Relaxed structures: BaS

A uniaxial stress strained BaS along [110]. Positive strain is tensile. The atoms and the rest of the lattice relaxed, so that the only stress is the imposed one.

BaS (Fm-3m), -1% uniaxial strain along [110], relaxed in PBEsol (GPAW):
{"group": "Immm", "cell": {"a": 4.445, "b": 4.513, "c": 6.354}, "sites": [["Ba", "2a", 0, 0, 0], ["S", "2c", 0, 0, 0.5]]}

BaS (Fm-3m), +1% uniaxial strain along [110], relaxed in PBEsol (GPAW):
{"group": "Immm", "cell": {"a": 4.466, "b": 4.534, "c": 6.344}, "sites": [["Ba", "2a", 0, 0, 0], ["S", "2c", 0, 0, 0.5]]}

BaS (Fm-3m), +2% uniaxial strain along [110], relaxed in PBEsol (GPAW):
{"group": "Immm", "cell": {"a": 4.444, "b": 4.579, "c": 6.338}, "sites": [["Ba", "2a", 0, 0, 0], ["S", "2c", 0, 0, 0.5]]}

BaS (Fm-3m), +2% uniaxial strain along [110], other dimensions held, relaxed in PBEsol (GPAW):
{"group": "Immm", "cell": {"a": 4.49, "b": 4.579, "c": 6.349}, "sites": [["Ba", "2a", 0, 0, 0], ["S", "2c", 0, 0, 0.5]]}
